Relaxed structures: Y2O3

Films of Y2O3 with (11-20) faces were cut to different thicknesses. Each has the bulk's composition, and bare surfaces. The in-plane lattice was held at the bulk's, and all atoms relaxed.

The (11-20) surface of Y2O3 (P-3m1), 3.6 Å film, relaxed in PBEsol (VASP):
10
Lattice="5.783 0 0 0 6.2995 0 0 0 14.8185" pbc="T T F"
O 2.122 1.064 6.384
O 3.661 5.235 6.384
Y 4.305 1.103 6.713
Y 1.478 5.196 6.713
O 0 3.15 6.902
O 0 0 7.917
Y 1.478 2.046 8.106
Y 4.305 4.253 8.106
O 3.661 2.085 8.435
O 2.122 4.214 8.435

The (11-20) surface of Y2O3 (P-3m1), 5.5 Å film, relaxed in PBEsol (VASP):
15
Lattice="5.783 0 0 0 6.2995 0 0 0 16.637" pbc="T T F"
O 2.015 0.991 6.374
O 3.768 5.308 6.374
Y 4.2 1.098 6.56
Y 1.583 5.202 6.56
O 0 3.15 6.826
O 0 0 8.319
O 3.603 2.039 8.319
Y 1.324 2.081 8.319
Y 4.459 4.219 8.319
O 2.18 4.261 8.319
O 0 3.15 9.811
Y 4.2 1.098 10.077
Y 1.583 5.202 10.077
O 2.015 0.991 10.263
O 3.768 5.308 10.263

The (11-20) surface of Y2O3 (P-3m1), 7.3 Å film, relaxed in PBEsol (VASP):
20
Lattice="5.783 0 0 0 6.2995 0 0 0 18.4555" pbc="T T F"
O 2.107 1.041 6.38
O 3.676 5.258 6.38
Y 4.291 1.083 6.622
Y 1.492 5.217 6.622
O 0 3.15 6.816
O 0 0 8.05
Y 1.442 2.065 8.165
Y 4.341 4.235 8.165
O 3.736 2.09 8.36
O 2.047 4.209 8.36
O 2.047 1.06 10.096
O 3.736 5.24 10.096
Y 4.341 1.085 10.291
Y 1.442 5.215 10.291
O 0 3.15 10.405
O 0 0 11.64
Y 1.492 2.067 11.834
Y 4.291 4.232 11.834
O 3.676 2.108 12.076
O 2.107 4.191 12.076
